Computed properties of InGa4As5 (Imm2)

InGa4As5 was derived from InGa4P5 (Imm2; itself made from GaP by substitution) by replacing P by As.

How was it computed?
Structure relaxed by PBE in the program VASP. Relaxed separately: the machine-learned potential SevenNet-l3i5.

Computing times, on virtual CPUs of a shared server
Method | k-points | One run
PBE (VASP) | 6×6×6 | 4.3 min on 2 CPUs
SevenNet-l3i5 | n/a | under 1 s on 1 CPU
One run is the wall time to compute the 10-atom cell from scratch, at fixed geometry with those k-points, plus any analysis of its bands, orbitals and charges, which differs between methods.

Where are the atoms?
Orthorhombic, Imm2 (No. 44), with a = 4.127 Å, b = 20.653 Å, c = 5.837 Å
As 4d (0, 0.1062, 0.742), 2b (1/2, 0, 0.280), 4d (0, 0.3000, 0.743)
Ga 4d (0, 0.3968, 0.001), 4d (0, 0.2026, 0.998)
In 2a (0, 0, 0.001)

In has 4 As at 2.63 to 2.66 Å; Ga has 4 As at 2.49 to 2.51 Å.

What is known of its stability?
At 0 K, SevenNet-l3i5 finds no imaginary vibration in a supercell of 80 atoms.

What does the calculation predict?
Formation energy (eV/atom): PBE gives −0.316, SevenNet-l3i5 gives −0.321
Volume per atom (Å³): PBE gives 24.88, SevenNet-l3i5 gives 24.90
Bulk modulus (GPa): SevenNet-l3i5 gives 57

It has no band gap in PBE.